Relaxed structures: TiPtSe4

One point defect at a time was put into TiPtSe4: Ti vacancy; Se vacancy (site 1 of 4); Se vacancy (site 2 of 4). The perfect cell has 36 atoms. Its lattice was held, and the atoms relaxed.

TiPtSe4 (P-3m1), relaxed in PBE+D3(BJ):
{"group": "P-3m1", "cell": {"a": 3.645, "c": 21.586}, "sites": [["Pt", "2c", 0, 0, 0.3826], ["Se", "2d", "1/3", "2/3", 0.2013], ["Se", "2d", "1/3", "2/3", 0.4447], ["Se", "2d", "1/3", "2/3", 0.6802], ["Se", "2d", "1/3", "2/3", 0.9364], ["Ti", "2c", 0, 0, 0.132]]}

A neutral Ti vacancy in TiPtSe4 (P-3m1), 36-atom cell, relaxed in PBE+D3(BJ):
{"group": "P31m", "cell": {"a": 6.314, "c": 21.586}, "sites": [["Pt", "1a", 0, 0, 0.3746], ["Pt", "1a", 0, 0, 0.6147], ["Pt", "2b", "1/3", "2/3", 0.3754], ["Pt", "2b", "1/3", "2/3", 0.6147], ["Se", "3c", 0, 0.333, 0.4375], ["Se", "3c", 0, 0.3333, 0.6779], ["Se", "3c", 0, 0.335, 0.9427], ["Se", "3c", 0, 0.3373, 0.2033], ["Se", "3c", 0, 0.6633, 0.3108], ["Se", "3c", 0, 0.6666, 0.5521], ["Se", "3c", 0, 0.6676, 0.8042], ["Se", "3c", 0, 0.6739, 0.0739], ["Ti", "1a", 0, 0, 0.8743], ["Ti", "2b", "1/3", "2/3", 0.1348], ["Ti", "2b", "1/3", "2/3", 0.8737]]}

A neutral Se vacancy (site 1 of 4) in TiPtSe4 (P-3m1), 36-atom cell, relaxed in PBE+D3(BJ):
{"group": "P31m", "cell": {"a": 6.314, "c": 21.586}, "sites": [["Pt", "3c", 0, 0.6662, 0.6145], ["Pt", "3c", 0, 0.6667, 0.3827], ["Se", "1a", 0, 0, 0.2029], ["Se", "1a", 0, 0, 0.4446], ["Se", "1a", 0, 0, 0.6768], ["Se", "2b", "1/3", "2/3", 0.203], ["Se", "2b", "1/3", "2/3", 0.4446], ["Se", "2b", "1/3", "2/3", 0.6777], ["Se", "2b", "1/3", "2/3", 0.9394], ["Se", "3c", 0, 0.2999, 0.8021], ["Se", "3c", 0, 0.3327, 0.0652], ["Se", "3c", 0, 0.333, 0.5527], ["Se", "3c", 0, 0.3333, 0.32], ["Ti", "3c", 0, 0.6089, 0.8656], ["Ti", "3c", 0, 0.6662, 0.1338]]}

A neutral Se vacancy (site 2 of 4) in TiPtSe4 (P-3m1), 36-atom cell, relaxed in PBE+D3(BJ):
{"group": "P31m", "cell": {"a": 6.314, "c": 21.586}, "sites": [["Pt", "3c", 0, 0.6665, 0.3834], ["Pt", "3c", 0, 0.6757, 0.6166], ["Se", "1a", 0, 0, 0.2017], ["Se", "1a", 0, 0, 0.4477], ["Se", "1a", 0, 0, 0.9353], ["Se", "2b", "1/3", "2/3", 0.2012], ["Se", "2b", "1/3", "2/3", 0.4452], ["Se", "2b", "1/3", "2/3", 0.6789], ["Se", "2b", "1/3", "2/3", 0.9356], ["Se", "3c", 0, 0.3303, 0.5567], ["Se", "3c", 0, 0.3328, 0.0636], ["Se", "3c", 0, 0.3331, 0.7977], ["Se", "3c", 0, 0.3332, 0.3208], ["Ti", "3c", 0, 0.6658, 0.132], ["Ti", "3c", 0, 0.6659, 0.867]]}
